Relaxed structures: WN

In WN, one N atom in 18 was replaced by C or O. All runs used one cell of 36 atoms, in which the atoms and the lattice relaxed.

C substituting for N in WN (P-6m2), 1 in 18, relaxed in r2SCAN (VASP):
{"group": "R3m", "cell": {"a": 8.6, "c": 17.299}, "sites": [["C", "3a", 0, 0, 0.7777], ["N", "3a", 0, 0, 0.112], ["N", "3a", 0, 0, 0.2795], ["N", "3a", 0, 0, 0.4458], ["N", "3a", 0, 0, 0.6115], ["N", "3a", 0, 0, 0.9442], ["N", "18c", 0, 0.3325, 0.9441], ["N", "18c", 0.0013, 0.3335, 0.1109], ["W", "9b", 0.2211, 0.1105, 0.0275], ["W", "9b", 0.2211, 0.1106, 0.8602], ["W", "9b", 0.2214, 0.1107, 0.6953], ["W", "9b", 0.2217, 0.1109, 0.1944], ["W", "9b", 0.2221, 0.4443, 0.0277], ["W", "9b", 0.2222, 0.4443, 0.1947]]}

O substituting for N in WN (P-6m2), 1 in 18, relaxed in r2SCAN (VASP):
{"group": "R3m", "cell": {"a": 8.574, "c": 17.621}, "sites": [["N", "3a", 0, 0, 0.274], ["N", "3a", 0, 0, 0.4398], ["N", "3a", 0, 0, 0.6045], ["N", "3a", 0, 0, 0.7706], ["N", "3a", 0, 0, 0.931], ["N", "18c", 0.0005, 0.336, 0.9489], ["N", "18c", 0.0056, 0.3383, 0.7825], ["O", "3a", 0, 0, 0.0821], ["W", "9b", 0.2165, 0.4329, 0.6914], ["W", "9b", 0.2207, 0.4415, 0.1948], ["W", "9b", 0.2208, 0.4416, 0.5262], ["W", "9b", 0.2209, 0.4418, 0.8659], ["W", "9b", 0.2211, 0.4422, 0.0295], ["W", "9b", 0.2212, 0.4423, 0.3619]]}
